Relaxed structures: Ir3Cu

One point defect at a time was put into Ir3Cu: Cu-on-Ir antisite (next to 4 Cu and 8 Ir); Ir vacancy (next to 3 Cu and 9 Ir). The perfect cell has 36 atoms. Its lattice was held, and the atoms relaxed.

A neutral Cu-on-Ir antisite (next to 4 Cu and 8 Ir) in Ir3Cu (C2/m), 36-atom cell, relaxed in r2SCAN:
{"group": "C2/m", "cell": {"a": 13.869, "b": 8.131, "c": 9.24, "beta": 109.19}, "sites": [["Cu", "2a", 0, 0, 0], ["Cu", "2c", 0, 0, 0.5], ["Cu", "4h", 0, 0.3331, 0.5], ["Cu", "4i", 0.1668, 0.5, 0.1662], ["Cu", "8j", 0.1661, 0.1662, 0.1647], ["Ir", "4g", 0, 0.3339, 0], ["Ir", "4i", 0.002, 0.5, 0.2486], ["Ir", "4i", 0.1642, 0, 0.4148], ["Ir", "4i", 0.1672, 0.5, 0.6673], ["Ir", "4i", 0.1698, 0, 0.9152], ["Ir", "8j", 0.0018, 0.165, 0.2483], ["Ir", "8j", 0.1654, 0.3339, 0.4174], ["Ir", "8j", 0.166, 0.1668, 0.6658], ["Ir", "8j", 0.1673, 0.3307, 0.9148]]}

A neutral Cu-on-Ir antisite (next to 4 Cu and 8 Ir) in Ir3Cu (C2/m), 36-atom cell, relaxed in PBEsol:
{"group": "C2/m", "cell": {"a": 13.817, "b": 8.097, "c": 9.204, "beta": 109.17}, "sites": [["Cu", "2a", 0, 0, 0], ["Cu", "2c", 0, 0, 0.5], ["Cu", "4h", 0, 0.3327, 0.5], ["Cu", "4i", 0.167, 0.5, 0.1663], ["Cu", "8j", 0.1661, 0.1664, 0.1649], ["Ir", "4g", 0, 0.3339, 0], ["Ir", "4i", 0.0019, 0.5, 0.2489], ["Ir", "4i", 0.1644, 0, 0.4148], ["Ir", "4i", 0.1672, 0.5, 0.6673], ["Ir", "4i", 0.1696, 0, 0.9156], ["Ir", "8j", 0.0017, 0.1651, 0.2484], ["Ir", "8j", 0.1655, 0.3337, 0.4171], ["Ir", "8j", 0.166, 0.1668, 0.6659], ["Ir", "8j", 0.1673, 0.331, 0.915]]}

A neutral Ir vacancy (next to 3 Cu and 9 Ir) in Ir3Cu (C2/m), 36-atom cell, relaxed in r2SCAN:
35
Lattice="5.2164 4.0656 -4.5689 -5.2164 4.0656 4.5689 8.0341 0 4.5639" pbc="T T T"
Ir 5.229 4.066 -4.523
Cu 4.858 2.741 -2.24
Cu 9.155 4.066 -2.244
Cu 4.858 5.391 -2.24
Ir 2.437 2.69 -1.151
Ir 2.437 5.442 -1.151
Ir 4.435 1.366 0.004
Ir 8.8 2.729 0.012
Ir 4.443 4.066 0.034
Ir 8.8 5.402 0.012
Ir 4.435 6.766 0.004
Ir 6.41 2.729 1.096
Ir 1.982 4.066 1.124
Ir 6.41 5.403 1.096
Ir 1.987 1.35 1.157
Ir 10.829 4.066 1.15
Ir 1.987 6.782 1.157
Cu 4.01 2.684 2.29
Cu -0.414 4.066 2.262
Cu 8.433 4.066 2.284
Cu 4.01 5.447 2.29
Ir 6.045 1.364 3.386
Ir 1.639 2.715 3.396
Ir -2.763 4.066 3.421
Ir 6.051 4.066 3.399
Ir 1.639 5.417 3.396
Ir 6.045 6.767 3.386
Ir 8.028 2.702 4.568
Ir 3.616 4.066 4.552
Ir 8.028 5.429 4.568
Ir 5.584 2.694 5.694
Ir 1.19 4.066 5.715
Ir 5.584 5.437 5.694
Cu 3.216 2.722 6.856
Cu 3.216 5.41 6.856

A neutral Ir vacancy (next to 3 Cu and 9 Ir) in Ir3Cu (C2/m), 36-atom cell, relaxed in PBEsol:
35
Lattice="5.196 4.0486 -4.5531 -5.196 4.0486 4.5531 8.0019 0 4.5471" pbc="T T T"
Ir 5.207 4.049 -4.514
Cu 4.838 2.729 -2.235
Cu 9.128 4.049 -2.241
Cu 4.838 5.368 -2.235
Ir 2.425 2.682 -1.146
Ir 2.425 5.416 -1.146
Ir 4.415 1.36 0.004
Ir -0.005 2.691 0.005
Ir 8.766 2.717 0.007
Ir 4.425 4.049 0.03
Ir -0.005 5.406 0.005
Ir 8.766 5.38 0.007
Ir 4.415 6.737 0.004
Ir 6.387 2.718 1.093
Ir 1.977 4.049 1.126
Ir 10.787 4.049 1.145
Ir 6.387 5.38 1.093
Ir 1.982 1.342 1.156
Ir 1.982 6.755 1.156
Cu 3.994 2.676 2.281
Cu -0.412 4.049 2.257
Cu 8.399 4.049 2.273
Cu 3.994 5.421 2.281
Ir 6.017 1.358 3.376
Ir 1.628 2.701 3.386
Ir -2.758 4.049 3.41
Ir 6.024 4.049 3.387
Ir 1.628 5.396 3.386
Ir 6.017 6.739 3.376
Ir 3.601 4.049 4.534
Ir 5.565 2.686 5.677
Ir 1.189 4.049 5.694
Ir 5.565 5.412 5.677
Cu 3.203 2.708 6.83
Cu 3.203 5.389 6.83
